Relaxed structures: Sr2SnS3

Films of Sr2SnS3 with (001) faces were cut to different thicknesses. Each has the bulk's composition, and bare surfaces. Indices refer to the conventional cell of the ordered crystal (C2/c). The in-plane lattice was held at the bulk's, and all atoms relaxed.

Sr2SnS3 (C2/c), relaxed in r2SCAN+rVV10:
{"group": "C2/c", "cell": {"a": 13.337, "b": 6.012, "c": 8.416, "beta": 108.39}, "sites": [["S", "4e", 0, 0.0618, 0.25], ["S", "8f", 0.1666, 0.4995, 0.0834], ["Sn", "4e", 0, 0.4933, 0.25], ["Sr", "8f", 0.1659, 0.0002, 0.583]]}

The (001) surface of Sr2SnS3 (C2/c), 4.0 Å film, relaxed in HSE06:
6
Lattice="6.0347 0 0 -3.0174 6.6954 0 0 0 15.6496" pbc="T T F"
S 0.043 4.83 6.593
Sr 3.039 4.834 6.737
Sn 3.128 0.666 7.825
S 5.559 0.666 7.825
Sr 0.022 3.193 8.913
S 3.061 3.198 9.057

The (001) surface of Sr2SnS3 (C2/c), 4.0 Å film, relaxed in PBEsol:
6
Lattice="5.9532 0 0 -2.9766 6.6226 0 0 0 15.6496" pbc="T T F"
S 0.032 4.767 6.599
Sr 2.988 4.771 6.728
Sn 3.076 0.659 7.825
S 5.535 0.659 7.825
Sr 0.012 3.17 8.922
S 3.008 3.174 9.051

The (001) surface of Sr2SnS3 (C2/c), 4.0 Å film, relaxed in r2SCAN:
6
Lattice="6.0451 0 0 -3.0226 6.7 0 0 0 15.6496" pbc="T T F"
S 0.042 4.825 6.587
Sr 3.046 4.832 6.725
Sn 3.132 0.667 7.825
S 5.568 0.667 7.825
Sr 0.023 3.201 8.925
S 3.065 3.208 9.063

The (001) surface of Sr2SnS3 (C2/c), 4.0 Å film, relaxed in r2SCAN+rVV10:
6
Lattice="6.0116 0 0 -3.0058 6.6682 0 0 0 15.6496" pbc="T T F"
S 0.041 4.796 6.582
Sr 3.03 4.801 6.716
Sn 3.108 0.663 7.825
S 5.543 0.663 7.825
Sr 0.025 3.194 8.934
S 3.047 3.199 9.068

The (001) surface of Sr2SnS3 (C2/c), 7.9 Å film, relaxed in HSE06:
12
Lattice="6.0347 0 0 -3.0174 6.6954 0 0 0 19.6143" pbc="T T F"
S 0.059 4.679 6.533
Sr 3.041 4.61 6.749
Sn 3.148 0.269 7.776
S 5.707 0.493 7.799
Sr 0.05 3.188 9.064
S 3.06 3.409 9.384
S -0.043 5.951 10.23
Sr 2.967 6.172 10.55
S 0.328 2.172 11.815
Sn 2.886 2.396 11.838
Sr -0.023 4.75 12.865
S 2.958 4.681 13.081

The (001) surface of Sr2SnS3 (C2/c), 7.9 Å film, relaxed in PBEsol:
12
Lattice="5.9532 0 0 -2.9766 6.6226 0 0 0 19.6143" pbc="T T F"
S 0.045 4.634 6.554
Sr 2.993 4.569 6.753
Sn 3.089 0.298 7.812
S 5.681 0.5 7.819
Sr 0.044 3.164 9.072
S 3.016 3.36 9.354
S -0.039 5.899 10.26
Sr 2.933 6.094 10.543
S 0.272 2.136 11.796
Sn 2.864 2.338 11.802
Sr -0.017 4.689 12.861
S 2.931 4.625 13.061

The (001) surface of Sr2SnS3 (C2/c), 7.9 Å film, relaxed in r2SCAN:
12
Lattice="6.0451 0 0 -3.0226 6.7 0 0 0 19.6143" pbc="T T F"
S 0.059 4.669 6.53
Sr 3.051 4.591 6.744
Sn 3.158 0.27 7.759
S 5.723 0.488 7.789
Sr 0.051 3.185 9.067
S 3.069 3.404 9.395
S -0.046 5.963 10.219
Sr 2.972 6.182 10.547
S 0.322 2.178 11.825
Sn 2.887 2.397 11.855
Sr -0.028 4.776 12.87
S 2.963 4.698 13.084

The (001) surface of Sr2SnS3 (C2/c), 7.9 Å film, relaxed in r2SCAN+rVV10:
12
Lattice="6.0116 0 0 -3.0058 6.6682 0 0 0 19.6143" pbc="T T F"
S 0.055 4.641 6.54
Sr 3.034 4.543 6.751
Sn 3.142 0.283 7.75
S 5.71 0.482 7.785
Sr 0.052 3.167 9.076
S 3.054 3.373 9.409
S -0.048 5.949 10.205
Sr 2.954 6.155 10.538
S 0.302 2.172 11.829
Sn 2.87 2.371 11.864
Sr -0.029 4.779 12.863
S 2.951 4.681 13.075

The (001) surface of Sr2SnS3 (C2/c), 11.9 Å film, relaxed in HSE06:
18
Lattice="6.0347 0 0 -3.0174 6.6954 0 0 0 23.5789" pbc="T T F"
S 0.032 4.715 6.54
Sr 3.015 4.657 6.677
Sn 3.128 0.305 7.797
S 5.686 0.507 7.836
Sr 0.016 3.199 9.057
S 3.027 3.411 9.238
S -0.044 6.019 10.324
Sr 2.972 6.027 10.509
S 0.373 1.999 11.789
Sn 2.952 1.999 11.789
Sr -0.045 4.666 13.07
S 2.973 4.674 13.255
S 3.027 0.586 14.34
Sr 0.016 0.798 14.522
S -0.349 3.49 15.743
Sn 3.128 3.692 15.782
Sr -0.002 6.035 16.902
S 3.05 5.978 17.039

The (001) surface of Sr2SnS3 (C2/c), 11.9 Å film, relaxed in r2SCAN:
18
Lattice="6.0451 0 0 -3.0226 6.7 0 0 0 23.5789" pbc="T T F"
S 0.031 4.706 6.534
Sr 3.023 4.647 6.666
Sn 3.133 0.302 7.787
S 5.695 0.503 7.831
Sr 0.015 3.196 9.058
S 3.032 3.412 9.239
S -0.049 6.02 10.321
Sr 2.973 6.032 10.511
S 0.386 2 11.789
Sn 2.966 2 11.789
Sr -0.049 4.668 13.067
S 2.974 4.68 13.258
S 3.032 0.588 14.34
Sr 0.015 0.804 14.521
S -0.351 3.496 15.748
Sn 3.133 3.698 15.792
Sr 0 6.053 16.913
S 3.053 5.994 17.045

The (001) surface of Sr2SnS3 (C2/c), 11.9 Å film, relaxed in r2SCAN+rVV10:
18
Lattice="6.0116 0 0 -3.0058 6.6682 0 0 0 23.5789" pbc="T T F"
S 0.024 4.682 6.55
Sr 3.004 4.612 6.675
Sn 3.11 0.314 7.799
S 5.674 0.501 7.843
Sr 0.016 3.18 9.071
S 3.017 3.389 9.252
S -0.052 5.995 10.326
Sr 2.954 6.004 10.518
S 0.382 1.99 11.789
Sn 2.965 1.99 11.789
Sr -0.052 4.645 13.06
S 2.954 4.655 13.252
S 3.017 0.592 14.327
Sr 0.016 0.8 14.508
S -0.338 3.48 15.736
Sn 3.11 3.667 15.78
Sr -0.002 6.037 16.904
S 3.03 5.967 17.029

The (001) surface of Sr2SnS3 (C2/c), 15.9 Å film, relaxed in HSE06:
24
Lattice="6.0347 0 0 -3.0174 6.6954 0 0 0 27.5435" pbc="T T F"
S 0.015 4.683 6.478
Sr 2.995 4.648 6.617
Sn 3.107 0.272 7.741
S 5.668 0.52 7.716
Sr 0.002 3.209 9.015
S 3.005 3.412 9.216
S -0.043 5.973 10.223
Sr 2.974 6.102 10.407
Sn 2.952 2.258 11.678
S 0.37 2.054 11.792
S 2.992 4.707 12.992
Sr -0.015 4.7 13.06
Sr 0.015 0.63 14.484
S 3.042 0.623 14.552
S -0.37 3.275 15.752
Sn 3.083 3.071 15.865
Sr 0.044 5.923 17.137
S 3.06 6.052 17.32
S 3.03 1.917 18.328
Sr -0.002 2.121 18.528
S 0.367 4.809 19.827
Sn 2.928 5.057 19.802
Sr 3.039 0.682 20.927
S -0.015 0.646 21.065

The (001) surface of Sr2SnS3 (C2/c), 15.9 Å film, relaxed in PBEsol:
24
Lattice="5.9532 0 0 -2.9766 6.6226 0 0 0 27.5435" pbc="T T F"
S 0.013 4.638 6.572
Sr 2.96 4.597 6.694
Sn 3.062 0.306 7.841
S 5.657 0.517 7.815
Sr 0.005 3.173 9.087
S 2.975 3.349 9.254
S -0.033 5.932 10.334
Sr 2.944 5.996 10.473
Sn 2.925 2.119 11.744
S 0.29 2.001 11.819
Sr -0.009 4.63 13.082
S 2.963 4.624 13.073
Sr 0.009 0.642 14.462
S 2.99 0.647 14.471
S -0.29 3.271 15.725
Sn 3.029 3.152 15.799
Sr 0.033 5.898 17.07
S 3.009 5.963 17.21
S 2.978 1.923 18.29
Sr -0.005 2.099 18.456
S 0.296 4.755 19.729
Sn 2.891 4.965 19.702
Sr 2.993 0.674 20.85
S -0.013 0.633 20.972

The (001) surface of Sr2SnS3 (C2/c), 15.9 Å film, relaxed in r2SCAN:
24
Lattice="6.0451 0 0 -3.0226 6.7 0 0 0 27.5435" pbc="T T F"
S 0.015 4.671 6.471
Sr 3.005 4.634 6.602
Sn 3.113 0.267 7.729
S 5.678 0.516 7.704
Sr 0.003 3.202 9.015
S 3.014 3.412 9.213
S -0.044 5.973 10.218
Sr 2.979 6.109 10.402
Sn 2.966 2.264 11.677
S 0.384 2.052 11.793
S 2.997 4.716 12.989
Sr -0.017 4.705 13.057
Sr 0.017 0.628 14.487
S 3.048 0.617 14.555
S -0.384 3.281 15.75
Sn 3.079 3.069 15.866
Sr 0.044 5.924 17.142
S 3.066 6.06 17.325
S 3.031 1.921 18.33
Sr -0.003 2.131 18.529
S 0.367 4.817 19.839
Sn 2.932 5.066 19.815
Sr 3.04 0.699 20.941
S -0.015 0.662 21.072

The (001) surface of Sr2SnS3 (C2/c), 15.9 Å film, relaxed in r2SCAN+rVV10:
24
Lattice="6.0116 0 0 -3.0058 6.6682 0 0 0 27.5435" pbc="T T F"
S 0.009 4.646 6.508
Sr 2.987 4.592 6.632
S 5.659 0.511 7.733
Sn 3.092 0.279 7.754
Sr 0.004 3.182 9.047
S 3 3.383 9.242
S -0.046 5.956 10.245
Sr 2.96 6.072 10.424
Sn 2.963 2.217 11.703
S 0.377 2.031 11.809
S 2.983 4.684 13.009
Sr -0.016 4.681 13.06
Sr 0.016 0.627 14.483
S 3.028 0.624 14.535
S -0.377 3.276 15.734
Sn 3.048 3.09 15.841
Sr 0.045 5.904 17.119
S 3.052 6.02 17.299
S 3.011 1.925 18.301
Sr -0.004 2.126 18.496
S 0.353 4.797 19.81
Sn 2.92 5.028 19.79
Sr 3.024 0.716 20.912
S -0.009 0.662 21.035
